Crystal record: Sn2ZnSe3 (P-3m1)

This crystal was modelled from Sn2GeTe3 (P-3m1) by replacing Te by Se, then replacing Ge by Zn.

We optimised the atoms and lattice with plane-wave PBE in VASP, keeping the symmetry. For comparison we relaxed it with the machine-learned potential PET-OMAD-S.

Computing times, on virtual CPUs of a shared server
Method | k-points | One run
PBE (VASP) | 10×10×4 | 1.9 min on 1 CPU
PET-OMAD-S | n/a | under 1 s on 1 CPU
One run is the wall time to compute the 6-atom cell from scratch, at fixed geometry with those k-points, plus any analysis of its bands, orbitals and charges, which differs between methods.

A machine-learned potential finds that this structure, once disturbed, distorts and gains at least 77 meV per atom. The density of states is a broadened average over interpolated bands, and can be 20% or more from the value at the Fermi level itself. The orbitals' densities at the program's own Fermi level add up to more than the PBE density of states. Two such values in three are over 10% too low, and some by half.

The crystal is trigonal (P-3m1). Its primitive cell in POSCAR format:
Sn2ZnSe3
1.0
2.0617 0 3.5709
2.0617 0 -3.5709
0 10.1451 0
Zn Sn Se
1 2 3
Direct
0 0 0.5
0.3333 0.6667 0.821
0.6667 0.3333 0.179
0.3333 0.6667 0.3609
0.6667 0.3333 0.6391
0 0 0

Property | Method and value
Formation energy (eV/atom) | PBE gives −0.393, PET-OMAD-S gives −0.419
Volume per atom (Å³) | PBE gives 24.90, PET-OMAD-S gives 23.37
Bulk modulus (GPa) | PET-OMAD-S gives 58
Density of states at E_F (states/eV per atom) | PBE gives 0.06

It has no band gap in PBE.

At 0 K, PET-OMAD-S finds a vibration that is very soft or unstable.